Relaxed structures: Ti3NbGe8

In Ti3NbGe8, one Nb atom in 4 was replaced by V or Hf. All runs used one cell of 48 atoms, in which the atoms and the lattice relaxed.

Ti3NbGe8 (C222), relaxed in HSE06:
{"group": "C222", "cell": {"a": 8.61, "b": 8.734, "c": 5.018}, "sites": [["Ge", "4e", 0.1677, 0, 0], ["Ge", "4f", 0.1674, 0.5, 0.5], ["Ge", "8l", 0.0848, 0.2479, 0.7468], ["Nb", "2b", 0, 0.5, 0], ["Ti", "2d", 0, 0, 0.5], ["Ti", "4k", 0.25, 0.25, 0.248]]}

V substituting for Nb in Ti3NbGe8 (C222), 1 in 4, relaxed in r2SCAN:
{"group": "F222", "cell": {"a": 10.052, "b": 17.234, "c": 17.509}, "sites": [["Ge", "8f", 0, 0.0838, 0.5], ["Ge", "8f", 0, 0.0838, 0], ["Ge", "8i", 0.25, 0.0833, 0.25], ["Ge", "8i", 0.25, 0.086, 0.75], ["Ge", "16k", 0.0011, 0.1669, 0.7497], ["Ge", "16k", 0.1232, 0.2073, 0.3762], ["Ge", "16k", 0.1235, 0.0426, 0.3739], ["Ge", "16k", 0.1236, 0.0429, 0.874], ["Ge", "16k", 0.126, 0.209, 0.8731], ["Ge", "16k", 0.2493, 0.1667, 0.9995], ["Nb", "4c", 0.25, 0.25, 0.25], ["Nb", "8e", 0.2499, 0, 0], ["Ti", "8f", 0, 0.2497, 0], ["Ti", "8g", 0, 0, 0.2499], ["Ti", "16k", 0.1256, 0.1253, 0.1252], ["Ti", "16k", 0.1259, 0.1249, 0.625], ["V", "4d", 0.25, 0.25, 0.75]]}

V substituting for Nb in Ti3NbGe8 (C222), 1 in 4, relaxed in PBEsol:
{"group": "F222", "cell": {"a": 9.981, "b": 17.057, "c": 17.454}, "sites": [["Ge", "8f", 0, 0.0843, 0], ["Ge", "8f", 0, 0.0844, 0.5], ["Ge", "8i", 0.25, 0.0834, 0.25], ["Ge", "8i", 0.25, 0.0864, 0.75], ["Ge", "16k", 0.0009, 0.1663, 0.7496], ["Ge", "16k", 0.1232, 0.2078, 0.3763], ["Ge", "16k", 0.1235, 0.042, 0.3739], ["Ge", "16k", 0.1235, 0.0424, 0.8739], ["Ge", "16k", 0.1257, 0.2094, 0.8732], ["Ge", "16k", 0.2492, 0.1665, 0.9995], ["Nb", "4c", 0.25, 0.25, 0.25], ["Nb", "8e", 0.2499, 0, 0], ["Ti", "8f", 0, 0.2496, 0], ["Ti", "8g", 0, 0, 0.2499], ["Ti", "16k", 0.1257, 0.1253, 0.1252], ["Ti", "16k", 0.126, 0.125, 0.6249], ["V", "4d", 0.25, 0.25, 0.75]]}

V substituting for Nb in Ti3NbGe8 (C222), 1 in 4, relaxed in HSE06:
{"group": "F222", "cell": {"a": 10.013, "b": 17.174, "c": 17.429}, "sites": [["Ge", "8f", 0, 0.0838, 0], ["Ge", "8f", 0, 0.0839, 0.5], ["Ge", "8i", 0.25, 0.0837, 0.25], ["Ge", "8i", 0.25, 0.0865, 0.75], ["Ge", "16k", 0.001, 0.1668, 0.7496], ["Ge", "16k", 0.1233, 0.2075, 0.3763], ["Ge", "16k", 0.1236, 0.0423, 0.3738], ["Ge", "16k", 0.1236, 0.0427, 0.8738], ["Ge", "16k", 0.1261, 0.2091, 0.8731], ["Ge", "16k", 0.2492, 0.1663, 0.9994], ["Nb", "4c", 0.25, 0.25, 0.25], ["Nb", "8e", 0.2499, 0, 0], ["Ti", "8f", 0, 0.2497, 0], ["Ti", "8g", 0, 0, 0.2499], ["Ti", "16k", 0.1257, 0.1253, 0.1252], ["Ti", "16k", 0.126, 0.1249, 0.625], ["V", "4d", 0.25, 0.25, 0.75]]}

Hf substituting for Nb in Ti3NbGe8 (C222), 1 in 4, relaxed in r2SCAN:
{"group": "F222", "cell": {"a": 10.093, "b": 17.31, "c": 17.573}, "sites": [["Ge", "8f", 0, 0.0837, 0.5], ["Ge", "8f", 0, 0.0838, 0], ["Ge", "8i", 0.25, 0.082, 0.75], ["Ge", "8i", 0.25, 0.0835, 0.25], ["Ge", "16k", 0.0011, 0.166, 0.2496], ["Ge", "16k", 0.1223, 0.2075, 0.8773], ["Ge", "16k", 0.123, 0.0423, 0.8741], ["Ge", "16k", 0.1232, 0.0424, 0.3741], ["Ge", "16k", 0.1235, 0.2075, 0.3759], ["Ge", "16k", 0.2499, 0.1664, 0.4998], ["Hf", "4d", 0.25, 0.25, 0.75], ["Nb", "4c", 0.25, 0.25, 0.25], ["Nb", "8e", 0.2499, 0, 0], ["Ti", "8f", 0, 0.25, 0], ["Ti", "8g", 0, 0, 0.2499], ["Ti", "16k", 0.1257, 0.1251, 0.625], ["Ti", "16k", 0.1263, 0.1249, 0.1248]]}

Hf substituting for Nb in Ti3NbGe8 (C222), 1 in 4, relaxed in PBEsol:
{"group": "F222", "cell": {"a": 10.022, "b": 17.129, "c": 17.525}, "sites": [["Ge", "8f", 0, 0.0841, 0.5], ["Ge", "8f", 0, 0.0843, 0], ["Ge", "8i", 0.25, 0.0822, 0.75], ["Ge", "8i", 0.25, 0.0838, 0.25], ["Ge", "16k", 0.0009, 0.1655, 0.2496], ["Ge", "16k", 0.1224, 0.2079, 0.8773], ["Ge", "16k", 0.123, 0.0419, 0.8741], ["Ge", "16k", 0.1232, 0.042, 0.3741], ["Ge", "16k", 0.1234, 0.208, 0.3758], ["Ge", "16k", 0.2498, 0.1663, 0.4998], ["Hf", "4d", 0.25, 0.25, 0.75], ["Nb", "4c", 0.25, 0.25, 0.25], ["Nb", "8e", 0.2499, 0, 0], ["Ti", "8f", 0, 0.25, 0.5], ["Ti", "8g", 0, 0, 0.2499], ["Ti", "16k", 0.1258, 0.125, 0.6251], ["Ti", "16k", 0.1264, 0.1249, 0.1248]]}

Hf substituting for Nb in Ti3NbGe8 (C222), 1 in 4, relaxed in HSE06:
{"group": "F222", "cell": {"a": 10.061, "b": 17.259, "c": 17.501}, "sites": [["Ge", "8f", 0, 0.0838, 0.5], ["Ge", "8f", 0, 0.084, 0], ["Ge", "8i", 0.25, 0.0822, 0.75], ["Ge", "8i", 0.25, 0.084, 0.25], ["Ge", "16k", 0.0012, 0.1657, 0.2495], ["Ge", "16k", 0.1222, 0.2077, 0.8775], ["Ge", "16k", 0.123, 0.042, 0.874], ["Ge", "16k", 0.1232, 0.0421, 0.374], ["Ge", "16k", 0.1235, 0.2078, 0.3759], ["Ge", "16k", 0.2498, 0.1659, 0.4998], ["Hf", "4d", 0.25, 0.25, 0.75], ["Nb", "4c", 0.25, 0.25, 0.25], ["Nb", "8e", 0.2499, 0, 0], ["Ti", "8f", 0, 0.25, 0], ["Ti", "8g", 0, 0, 0.2499], ["Ti", "16k", 0.1257, 0.1251, 0.625], ["Ti", "16k", 0.1264, 0.1248, 0.1247]]}
